Relaxed structures: La2SnGe2

One point defect at a time was put into La2SnGe2: Sn-on-Ge antisite; Sn vacancy; La-on-Sn antisite. The perfect cell has 30 atoms. Its lattice was held, and the atoms relaxed.

La2SnGe2 (P4/mbm), relaxed in PBEsol:
{"group": "P4/mbm", "cell": {"a": 7.574, "c": 4.441}, "sites": [["Ge", "4h", 0.1181, 0.3819, 0.5], ["La", "4g", 0.18, 0.68, 0], ["Sn", "2b", 0, 0, 0.5]]}

A neutral Sn-on-Ge antisite in La2SnGe2 (P4/mbm), 30-atom cell, relaxed in r2SCAN:
{"group": "Amm2", "cell": {"a": 13.504, "b": 10.86, "c": 10.86}, "sites": [["Ge", "2a", 0, 0, 0.1249], ["Ge", "4c", 0.3338, 0, 0.8836], ["Ge", "4c", 0.3338, 0, 0.1165], ["Ge", "4d", 0, 0.1168, 0.4997], ["Ge", "8f", 0.3353, 0.1166, 0.4972], ["La", "2b", 0.5, 0, 0.3178], ["La", "2b", 0.5, 0, 0.6804], ["La", "4c", 0.1676, 0, 0.3202], ["La", "4c", 0.1722, 0, 0.6761], ["La", "4e", 0.5, 0.1807, 0.0003], ["La", "8f", 0.1697, 0.1833, 0.0032], ["Sn", "2a", 0, 0, 0.8798], ["Sn", "4d", 0, 0.2459, 0.2486], ["Sn", "8f", 0.3346, 0.2493, 0.2514]]}

A neutral Sn-on-Ge antisite in La2SnGe2 (P4/mbm), 30-atom cell, relaxed in PBEsol:
{"group": "Amm2", "cell": {"a": 13.322, "b": 10.712, "c": 10.712}, "sites": [["Ge", "2a", 0, 0, 0.1262], ["Ge", "4c", 0.3335, 0, 0.8821], ["Ge", "4c", 0.3339, 0, 0.1182], ["Ge", "4d", 0, 0.1183, 0.5], ["Ge", "8f", 0.3355, 0.1181, 0.4977], ["La", "2b", 0.5, 0, 0.3187], ["La", "2b", 0.5, 0, 0.6797], ["La", "4c", 0.1679, 0, 0.3211], ["La", "4c", 0.172, 0, 0.6751], ["La", "4e", 0.5, 0.1797, 0], ["La", "8f", 0.1696, 0.1824, 0.0031], ["Sn", "2a", 0, 0, 0.8786], ["Sn", "4d", 0, 0.2458, 0.2485], ["Sn", "8f", 0.3346, 0.2497, 0.2508]]}

A neutral Sn vacancy in La2SnGe2 (P4/mbm), 30-atom cell, relaxed in r2SCAN:
{"group": "P4/m", "cell": {"a": 7.679, "c": 13.504}, "sites": [["Ge", "4j", 0.1113, 0.3815, 0], ["Ge", "8l", 0.1181, 0.3851, 0.3324], ["La", "4k", 0.1788, 0.6829, 0.5], ["La", "8l", 0.1833, 0.6781, 0.1648], ["Sn", "1c", 0.5, 0.5, 0], ["Sn", "2g", 0, 0, 0.3272], ["Sn", "2h", 0.5, 0.5, 0.3341]]}

A neutral Sn vacancy in La2SnGe2 (P4/mbm), 30-atom cell, relaxed in PBEsol:
{"group": "P4/m", "cell": {"a": 7.574, "c": 13.322}, "sites": [["Ge", "4j", 0.1125, 0.379, 0], ["Ge", "8l", 0.1194, 0.3832, 0.3325], ["La", "4k", 0.1782, 0.6821, 0.5], ["La", "8l", 0.1824, 0.6776, 0.165], ["Sn", "1c", 0.5, 0.5, 0], ["Sn", "2g", 0, 0, 0.328], ["Sn", "2h", 0.5, 0.5, 0.3343]]}

A neutral La-on-Sn antisite in La2SnGe2 (P4/mbm), 30-atom cell, relaxed in r2SCAN:
{"group": "P4", "cell": {"a": 7.679, "c": 13.504}, "sites": [["Ge", "4d", 0.1161, 0.6161, 0.501], ["Ge", "4d", 0.119, 0.6147, 0.8333], ["Ge", "4d", 0.1265, 0.6057, 0.1695], ["La", "1b", 0.5, 0.5, 0.1377], ["La", "4d", 0.1621, 0.3073, 0.9974], ["La", "4d", 0.173, 0.3133, 0.3356], ["La", "4d", 0.1828, 0.3214, 0.6683], ["Sn", "1a", 0, 0, 0.1689], ["Sn", "1a", 0, 0, 0.5037], ["Sn", "1a", 0, 0, 0.8278], ["Sn", "1b", 0.5, 0.5, 0.4948], ["Sn", "1b", 0.5, 0.5, 0.8456]]}

A neutral La-on-Sn antisite in La2SnGe2 (P4/mbm), 30-atom cell, relaxed in PBEsol:
{"group": "P4", "cell": {"a": 7.574, "c": 13.322}, "sites": [["Ge", "4d", 0.1172, 0.6183, 0.5011], ["Ge", "4d", 0.1206, 0.6167, 0.8335], ["Ge", "4d", 0.1271, 0.609, 0.17], ["La", "1b", 0.5, 0.5, 0.1295], ["La", "4d", 0.1614, 0.3087, 0.9986], ["La", "4d", 0.1741, 0.3158, 0.3349], ["La", "4d", 0.1827, 0.3225, 0.6684], ["Sn", "1a", 0, 0, 0.17], ["Sn", "1a", 0, 0, 0.5033], ["Sn", "1a", 0, 0, 0.828], ["Sn", "1b", 0.5, 0.5, 0.4958], ["Sn", "1b", 0.5, 0.5, 0.8462]]}
